Relaxed structures: V2O5

In V2O5, one V atom in 8 was replaced by Na, Cu or Sb. All runs used one cell of 28 atoms, in which the atoms and the lattice relaxed.

V2O5 (Pmmn), relaxed in PBEsol:
{"group": "Pmmn", "origin": 2, "cell": {"a": 3.537, "b": 11.511, "c": 4.369}, "sites": [["O", "2a", 0.25, 0.25, 0.0064], ["O", "4e", 0.25, 0.1038, 0.4736], ["O", "4e", 0.25, 0.5684, 0.9937], ["V", "4e", 0.25, 0.1014, 0.1125]]}

Na substituting for V in V2O5 (Pmmn), 1 in 8, spin-polarized, relaxed in PBEsol:
28
Lattice="-3.4962 -0.144 -5.6831 3.4962 -0.144 -5.6831 0 -11.3227 -0.3568" pbc="T T T"
O 0.003 -8.155 -11.537
O 0.197 -9.386 -8.272
O -0.192 -1.875 -8.038
V 0.001 -9.625 -6.708
V 0.026 -1.806 -6.482
O -1.748 -9.866 -6.334
O 1.748 -2.432 -6.117
O 0.231 -0.177 -6.091
O 1.748 -9.569 -5.973
O 1.748 -5.895 -5.999
O -0.003 -8.011 -5.854
O -3.361 -3.87 -5.753
O -0.135 -3.87 -5.753
O -1.748 -1.909 -5.695
V 1.748 -7.679 -5.396
V 1.748 -4.277 -5.411
V -1.748 -3.595 -5.046
O -1.748 -5.962 -4.587
Na -1.748 -8.743 -4.232
O 1.748 -7.557 -3.827
O 1.748 -4.344 -3.843
O -1.748 -3.551 -3.47
O -1.748 -6.349 -3.439
O -0.197 -9.242 -2.589
O 0.192 -1.731 -2.355
V -0.001 -9.481 -1.025
V -0.026 -1.662 -0.799
O -0.231 -0.033 -0.408

Cu substituting for V in V2O5 (Pmmn), 1 in 8, spin-polarized, relaxed in PBEsol:
28
Lattice="-3.5537 -0.0026 -4.2258 3.5537 -0.0026 -4.2258 0 -11.5465 -0.0049" pbc="T T T"
O 0.001 -3.67 -8.426
O -0.144 -9.858 -6.267
O 0.009 -1.695 -6.261
O 1.777 -7.52 -6.186
V -0.006 -9.839 -4.69
V -0.011 -1.73 -4.68
O 1.777 -9.481 -4.362
O 0.023 -7.865 -4.311
O 1.777 -5.752 -4.301
O -1.777 -2.083 -4.26
O -3.504 -11.538 -4.24
O -0.05 -11.538 -4.24
O -0.001 -3.667 -4.201
O 1.777 -2.071 -4.223
O -1.777 -9.44 -4.062
O -1.777 -5.767 -4.093
Cu -1.777 -7.587 -3.872
V 1.777 -7.45 -3.847
V 1.777 -4.039 -3.792
V -1.777 -4.112 -3.718
O 1.777 -7.417 -2.261
O 1.777 -4.147 -2.213
O -1.777 -4.024 -2.13
O 0.144 -9.855 -2.041
O -0.009 -1.693 -2.035
V 0.006 -9.836 -0.464
V 0.011 -1.727 -0.455
O -0.023 -7.863 -0.086

Sb substituting for V in V2O5 (Pmmn), 1 in 8, relaxed in PBEsol:
28
Lattice="-3.5755 -0.0228 -4.3358 3.5755 -0.0228 -4.3358 0 -11.6227 -0.0584" pbc="T T T"
O -0.013 -3.713 -8.643
O -0.018 -9.976 -6.462
O 0.008 -1.738 -6.417
O 1.788 -7.474 -6.223
V 0.032 -9.967 -4.883
V -0.005 -1.767 -4.839
O 1.788 -9.603 -4.461
O -1.788 -9.576 -4.361
O 0.001 -7.989 -4.405
O -1.788 -5.794 -4.391
O -1.788 -2.144 -4.406
O 1.788 -2.098 -4.384
O -3.535 -0.045 -4.377
O -0.041 -0.045 -4.377
O 1.788 -5.732 -4.301
O 0.013 -3.69 -4.308
V 1.788 -7.481 -4.09
V -1.788 -4.109 -3.897
V 1.788 -4.031 -3.831
Sb -1.788 -7.624 -3.699
O 1.788 -7.555 -2.502
O -1.788 -4.133 -2.322
O 1.788 -4.058 -2.249
O 0.018 -9.953 -2.127
O -0.008 -1.715 -2.081
V -0.032 -9.944 -0.547
V 0.005 -1.744 -0.503
O -0.001 -7.966 -0.069

Sb substituting for V in V2O5 (Pmmn), 1 in 8, relaxed in HISS:
28
Lattice="-3.5573 -0.0139 -4.488 3.5573 -0.0139 -4.488 0 -11.4505 -0.0374" pbc="T T T"
O 0.001 -3.633 -8.932
O -0.087 -9.845 -6.553
O 1.779 -7.454 -6.496
O -0.003 -1.691 -6.526
V 0.018 -9.807 -5.023
V -0.005 -1.729 -4.993
O 1.779 -9.424 -4.643
O 1.779 -5.633 -4.582
O -1.779 -2.09 -4.551
O -3.525 -7.847 -4.544
O -0.032 -7.847 -4.544
O 1.779 -2.077 -4.54
O -3.549 -0.032 -4.497
O -0.009 -0.032 -4.497
O -1.779 -9.434 -4.439
O -1.779 -5.699 -4.432
O -0.001 -3.62 -4.444
V 1.779 -7.361 -4.304
V -1.779 -4.016 -3.99
V 1.779 -3.983 -4.005
Sb -1.779 -7.508 -3.8
O 1.779 -7.372 -2.765
O 1.779 -4.073 -2.471
O -1.779 -3.996 -2.458
O 0.087 -9.831 -2.065
O 0.003 -1.677 -2.038
V -0.018 -9.793 -0.535
V 0.005 -1.715 -0.505
